Relaxed structures: RbCsZn2As2

In RbCsZn2As2, every Zn atom was replaced by Cd, Hg or Pb. Each began in the structure of RbCsZn2As2, and the atoms and the lattice relaxed within its symmetry.

RbCsZn2As2 (P-3m1), relaxed in PBE0 (our DFT code):
{"group": "P-3m1", "cell": {"a": 4.267, "c": 11.415}, "sites": [["As", "2d", "1/3", "2/3", 0.7584], ["Cs", "1b", 0, 0, 0.5], ["Rb", "1a", 0, 0, 0], ["Zn", "2d", "1/3", "2/3", 0.2409]]}

RbCsZn2As2 (P-3m1), relaxed in LDA (CP2K):
{"group": "P-3m1", "cell": {"a": 4.191, "c": 10.942}, "sites": [["As", "2d", "1/3", "2/3", 0.7589], ["Cs", "1b", 0, 0, 0.5], ["Rb", "1a", 0, 0, 0], ["Zn", "2d", "1/3", "2/3", 0.2405]]}

RbCsHg2As2 (P-3m1), relaxed in PBEsol (our DFT code):
{"group": "P-3m1", "cell": {"a": 4.552, "c": 10.972}, "sites": [["As", "2d", "1/3", "2/3", 0.7572], ["Cs", "1b", 0, 0, 0.5], ["Hg", "2d", "1/3", "2/3", 0.2393], ["Rb", "1a", 0, 0, 0]]}

RbCsHg2As2 (P-3m1), relaxed in PBE0 (our DFT code):
{"group": "P-3m1", "cell": {"a": 4.593, "c": 11.22}, "sites": [["As", "2d", "1/3", "2/3", 0.7588], ["Cs", "1b", 0, 0, 0.5], ["Hg", "2d", "1/3", "2/3", 0.2392], ["Rb", "1a", 0, 0, 0]]}

RbCsHg2As2 (P-3m1), relaxed in HSE06 (our DFT code):
{"group": "P-3m1", "cell": {"a": 4.591, "c": 11.241}, "sites": [["As", "2d", "1/3", "2/3", 0.7581], ["Cs", "1b", 0, 0, 0.5], ["Hg", "2d", "1/3", "2/3", 0.2395], ["Rb", "1a", 0, 0, 0]]}

RbCsPb2As2 (started in C2/m), relaxed in PBEsol (our DFT code) (doubtful: it relaxed to a cell whose proportions differ from the given one's by over 8%):
{"group": "P-3m1", "cell": {"a": 4.33, "c": 13.05}, "sites": [["As", "2d", "1/3", "2/3", 0.8183], ["Cs", "1b", 0, 0, 0.5], ["Pb", "2d", "1/3", "2/3", 0.2815], ["Rb", "1a", 0, 0, 0]]}

RbCsPb2As2 (C2/m), relaxed in HSE06 (our DFT code):
{"group": "C2/m", "cell": {"a": 7.525, "b": 4.344, "c": 13.435, "beta": 90.0}, "sites": [["As", "4i", 0.1666, 0.5, 0.8169], ["Cs", "2c", 0, 0, 0.5], ["Pb", "4i", 0.1667, 0.5, 0.2798], ["Rb", "2a", 0, 0, 0]]}

RbCsPb2As2 (started in C2/m), relaxed in LDA (CP2K):
{"group": "P-3m1", "cell": {"a": 4.249, "c": 12.849}, "sites": [["As", "2d", "1/3", "2/3", 0.8194], ["Cs", "1b", 0, 0, 0.5], ["Pb", "2d", "1/3", "2/3", 0.2807], ["Rb", "1a", 0, 0, 0]]}

RbCsCd2As2 (P-3m1), held on the lattice of RbCsZn2As2, relaxed in r2SCAN (our DFT code):
{"group": "P-3m1", "cell": {"a": 4.24, "c": 11.387}, "sites": [["As", "2d", "1/3", "2/3", 0.7569], ["Cd", "2d", "1/3", "2/3", 0.2378], ["Cs", "1b", 0, 0, 0.5], ["Rb", "1a", 0, 0, 0]]}

RbCsCd2As2 (started in P-3m1), held on the lattice of RbCsZn2As2, relaxed in PBEsol (our DFT code):
{"group": "C2/m", "cell": {"a": 7.305, "b": 4.218, "c": 11.195, "beta": 90.01}, "sites": [["As", "4i", 0.1667, 0.5, 0.7534], ["Cd", "4i", 0.1667, 0.5, 0.2365], ["Cs", "2c", 0, 0, 0.5], ["Rb", "2a", 0, 0, 0]]}

RbCsCd2As2 (P-3m1), held on the lattice of RbCsZn2As2, relaxed in HSE06 (our DFT code):
{"group": "P-3m1", "cell": {"a": 4.272, "c": 11.418}, "sites": [["As", "2d", "1/3", "2/3", 0.757], ["Cd", "2d", "1/3", "2/3", 0.2394], ["Cs", "1b", 0, 0, 0.5], ["Rb", "1a", 0, 0, 0]]}
